Sc3Co9Sn3Si2 (P-62m)

The starting structure is that of Ho3Rh9Sn3Si2 (P-62m), with Rh replaced by Co, and Ho replaced by Sc.

VASP relaxed the atoms and the lattice in PBE, with PBE PAW potentials (Si, Sc_sv, Co, Sn_d), a 520 eV cutoff, Gaussian smearing of 0.1 eV and 4×4×8 k-points along the computed cell's own vectors. The spins are collinear and spin–orbit coupling is left out, so no moment has an orbital part. An atom's moment is the part within a sphere round it, so the atoms' moments needn't add up to the cell's.

Computing times, on virtual CPUs of a shared server
Method | k-points | Work | Runs | Total CPU time
PBE (VASP) | 4×4×8 | 1 cell of 17 atoms, relaxed | 5 | 3.6 h
A total includes any relaxation, mostly from another method's geometry, and further runs for band edges, spin states, other properties or references, whose cells and meshes can differ.

The PBE formation energy is against the pure elements, each relaxed by the same method, and has no fitted corrections. In a test on known compounds, such values lay typically 0.05 eV per atom from measured enthalpies, and over 0.18 in one case of ten. It doesn't show whether the crystal is stable against other compounds.

The crystal is hexagonal (P-62m). Its 17-atom cell in extended XYZ format, in Å:
17
Lattice="9.0896 0 0 -4.5448 7.8718 0 0 0 3.3787" pbc="T T T"
Si 0 5.248 1.689
Si 4.545 2.624 1.689
Sc 3.616 0 1.689
Sc -1.808 3.132 1.689
Sc 2.737 4.74 1.689
Co 5.04 4.059 0
Co 3.054 2.335 0
Co 5.54 1.478 0
Co 0.495 3.812 0
Co -1.491 5.537 0
Co 0.996 6.394 0
Co 1.478 0 0
Co -0.739 1.28 0
Co 3.806 6.592 0
Sn 6.869 0 1.689
Sn -3.434 5.949 1.689
Sn 1.11 1.923 1.689

Spin moments in μB, in the same order of atoms:
PBE: 0.00 0.00 0.00 0.00 0.00 0.00 0.00 0.00 0.00 0.00 0.00 0.00 0.00 0.00 0.00 0.00 0.00

Property | Method and value
Net spin moment of the 17-atom cell | PBE gives 0.00 μB
Formation energy | PBE gives −0.380 eV/atom
Volume | PBE gives 14.22 Å³ per atom

In PBE the state given has no atom with a moment of 0.1 μB or more, and no gap or one of under 0.1 eV. Its spins started with sizes of 2.5 μB on Co. The crystal was first relaxed from a start with parallel spins, and two other patterns of signs were then tried at that geometry. Both ended with much the same moments as the first. An order that wasn't tried may lie lower. The relaxation kept the symmetry of the atoms and their starting spins. Any distortions of under 0.02 Å were then averaged out.